Relaxed structures: SrSnO2

In SrSnO2, every Sn atom was replaced by Ge or Pb. Each began in the structure of SrSnO2, and the atoms and the lattice relaxed within its symmetry.

SrSnO2 (Pmmn), relaxed in r2SCAN:
{"group": "Pmmn", "origin": 2, "cell": {"a": 3.727, "b": 6.119, "c": 7.41}, "sites": [["O", "4e", 0.25, 0.0142, 0.1775], ["Sn", "2a", 0.25, 0.25, 0.3587], ["Sr", "2a", 0.25, 0.25, 0.8876]]}

SrSnO2 (Pmmn), relaxed in r2SCAN+rVV10:
{"group": "Pmmn", "origin": 2, "cell": {"a": 3.695, "b": 6.104, "c": 7.274}, "sites": [["O", "4e", 0.25, 0.0142, 0.1805], ["Sn", "2a", 0.25, 0.25, 0.3652], ["Sr", "2a", 0.25, 0.25, 0.8865]]}

SrGeO2 (Pmmn), relaxed in PBEsol:
{"group": "Pmmn", "origin": 2, "cell": {"a": 3.736, "b": 5.942, "c": 6.824}, "sites": [["Ge", "2a", 0.25, 0.25, 0.3557], ["O", "4e", 0.25, 0.0213, 0.1875], ["Sr", "2a", 0.25, 0.25, 0.8673]]}

SrGeO2 (Pmmn), relaxed in r2SCAN+rVV10:
{"group": "Pmmn", "origin": 2, "cell": {"a": 3.745, "b": 5.96, "c": 6.821}, "sites": [["Ge", "2a", 0.25, 0.25, 0.3551], ["O", "4e", 0.25, 0.0232, 0.1883], ["Sr", "2a", 0.25, 0.25, 0.8651]]}

SrPbO2 (Pmmn), unstable to distortion according to a learned potential, relaxed in PBEsol:
{"group": "Pmmn", "origin": 2, "cell": {"a": 3.706, "b": 6.144, "c": 7.353}, "sites": [["O", "4e", 0.25, 0.0062, 0.1789], ["Pb", "2a", 0.25, 0.25, 0.3766], ["Sr", "2a", 0.25, 0.25, 0.8981]]}

SrPbO2 (Pmmn), unstable to distortion according to a learned potential, relaxed in r2SCAN+rVV10:
{"group": "Pmmn", "origin": 2, "cell": {"a": 3.707, "b": 6.164, "c": 7.276}, "sites": [["O", "4e", 0.25, 0.0079, 0.1826], ["Pb", "2a", 0.25, 0.25, 0.3819], ["Sr", "2a", 0.25, 0.25, 0.8966]]}

SrPbO2 (Pmmn), held on the lattice of SrSnO2, relaxed in r2SCAN:
{"group": "Pmmn", "origin": 2, "cell": {"a": 3.727, "b": 6.119, "c": 7.41}, "sites": [["O", "4e", 0.25, 0.0075, 0.1799], ["Pb", "2a", 0.25, 0.25, 0.3762], ["Sr", "2a", 0.25, 0.25, 0.8976]]}

SrPbO2 (Pmmn), held on the lattice of SrSnO2, relaxed in PBEsol:
{"group": "Pmmn", "origin": 2, "cell": {"a": 3.686, "b": 6.078, "c": 7.284}, "sites": [["O", "4e", 0.25, 0.0056, 0.1815], ["Pb", "2a", 0.25, 0.25, 0.3822], ["Sr", "2a", 0.25, 0.25, 0.8981]]}

SrPbO2 (Pmmn), held on the lattice of SrSnO2, relaxed in r2SCAN+rVV10:
{"group": "Pmmn", "origin": 2, "cell": {"a": 3.695, "b": 6.104, "c": 7.274}, "sites": [["O", "4e", 0.25, 0.0073, 0.1835], ["Pb", "2a", 0.25, 0.25, 0.3838], ["Sr", "2a", 0.25, 0.25, 0.8971]]}
